Relaxed structures: Ga8P3As2Sb3

In Ga8P3As2Sb3, every Ga atom was replaced by B, Al or In. Each began in the structure of Ga8P3As2Sb3, and the atoms and the lattice relaxed within its symmetry.

Al8P3As2Sb3 (P3m1), held on the lattice of Ga8P3As2Sb3, relaxed in PBE (VASP):
{"group": "P3m1", "cell": {"a": 4.116, "c": 27.167}, "sites": [["Al", "1a", 0, 0, 0.1162], ["Al", "1a", 0, 0, 0.3761], ["Al", "1a", 0, 0, 0.6279], ["Al", "1a", 0, 0, 0.8872], ["Al", "1c", "2/3", "1/3", 0.0018], ["Al", "1c", "2/3", "1/3", 0.2376], ["Al", "1c", "2/3", "1/3", 0.4897], ["Al", "1c", "2/3", "1/3", 0.7657], ["As", "1a", 0, 0, 0.2081], ["As", "1c", "2/3", "1/3", 0.8574], ["P", "1a", 0, 0, 0.4643], ["P", "1a", 0, 0, 0.9756], ["P", "1c", "2/3", "1/3", 0.0902], ["Sb", "1a", 0, 0, 0.7266], ["Sb", "1c", "2/3", "1/3", 0.3366], ["Sb", "1c", "2/3", "1/3", 0.5889]]}
